Relaxed structures: Mg4CdCuO6

The amount of N in Mg4CdCuO6 was varied, by putting it in place of one O atom (site 1 of 4) in cells of 48, 24 and 12 atoms. In each cell the atoms and the lattice relaxed.

N substituting for O (site 1 of 4) in Mg4CdCuO6 (P2/m), 4.17% N, spin-polarized, relaxed in LDA (VASP):
48
Lattice="5.2584 5.9552 0.1752 5.2584 -5.9552 0.1752 5.0095 0 -7.3213" pbc="T T T"
Cu 5.159 0 -7.2
Cu 10.285 -2.968 -7.139
Cd 12.916 -1.481 -7.05
Cd 12.916 1.481 -7.05
Cu 10.285 2.968 -7.139
N 6.755 0 -5.97
O 9.639 -4.411 -5.87
O 9.67 -1.474 -5.876
O 9.67 1.474 -5.876
O 9.639 4.411 -5.87
O 6.968 -3.001 -5.735
O 6.968 3.001 -5.735
O 12.236 0 -5.557
Mg 3.401 0 -4.807
Mg 6.023 -1.528 -4.744
Mg 8.673 0 -4.656
Mg 6.023 1.528 -4.744
Mg 8.659 -2.974 -4.639
Mg 11.31 -1.478 -4.561
Mg 11.31 1.478 -4.561
Mg 8.659 2.974 -4.639
O 5.131 0 -3.578
O 7.761 -4.463 -3.478
O 7.753 -1.468 -3.513
O 7.753 1.468 -3.513
O 7.761 4.463 -3.478
O 10.387 -2.969 -3.392
O 10.393 0 -3.39
O 10.387 2.969 -3.392
Mg 4.221 -1.495 -2.405
Mg 4.221 1.495 -2.405
Mg 6.851 -2.982 -2.319
Mg 6.861 0 -2.326
Mg 6.851 2.982 -2.319
Mg 9.492 -1.486 -2.213
Mg 9.492 1.486 -2.213
Mg 12.115 0 -2.132
O 3.313 0 -1.43
O 8.547 -2.973 -1.238
O 8.576 0 -1.22
O 8.547 2.973 -1.238
O 5.867 -4.424 -1.091
O 5.862 -1.486 -1.084
O 5.862 1.486 -1.084
O 5.867 4.424 -1.091
Cd 2.668 -1.509 0.081
Cd 2.668 1.509 0.081
Cu 5.274 0 0.174

N substituting for O (site 1 of 4) in Mg4CdCuO6 (P2/m), 8.33% N, spin-polarized, relaxed in LDA (VASP):
24
Lattice="0 -5.9809 0 5.259 -2.9904 0.1316 0.1872 2.9904 7.4758" pbc="T T T"
Cu 0.013 -2.99 0
Cd 2.674 -7.479 0.066
Cu 0.16 -5.981 0.111
Cd 2.674 -4.483 0.066
N 1.715 -5.981 1.334
O 4.602 -7.403 1.414
O 4.602 -4.559 1.414
O 1.944 -2.99 1.562
Mg 3.615 -5.981 2.639
Mg 0.979 -4.457 2.572
Mg 0.979 -1.523 2.572
Mg 3.625 -2.99 2.652
O 2.711 -4.511 3.788
O 0.098 -2.99 3.767
O 2.711 -1.47 3.788
O 5.336 -2.99 3.855
Mg 1.803 -2.99 4.978
Mg 1.825 0 4.987
Mg 4.454 -4.481 5.061
Mg 4.454 -1.5 5.061
O 3.503 -2.99 6.004
O 3.581 0 6.102
O 0.832 -1.433 6.206
O 0.832 1.433 6.206

N substituting for O (site 1 of 4) in Mg4CdCuO6 (P2/m), 16.7% N, spin-polarized, relaxed in LDA (VASP):
12
Lattice="0 -3.0114 0 -5.2341 0 0.0758 0.1133 0 -7.4739" pbc="T T T"
Cd -2.516 -1.506 -7.42
Cu -5.1 0 -7.386
N -3.632 0 -6.197
O -0.777 -1.506 -6.055
Mg -1.655 0 -4.893
Mg -4.359 -1.506 -4.832
O -2.555 -1.506 -3.7
O 0.046 0 -3.723
Mg -0.782 -1.506 -2.491
Mg -3.447 0 -2.479
O -4.314 -1.506 -1.385
O -1.52 0 -1.303
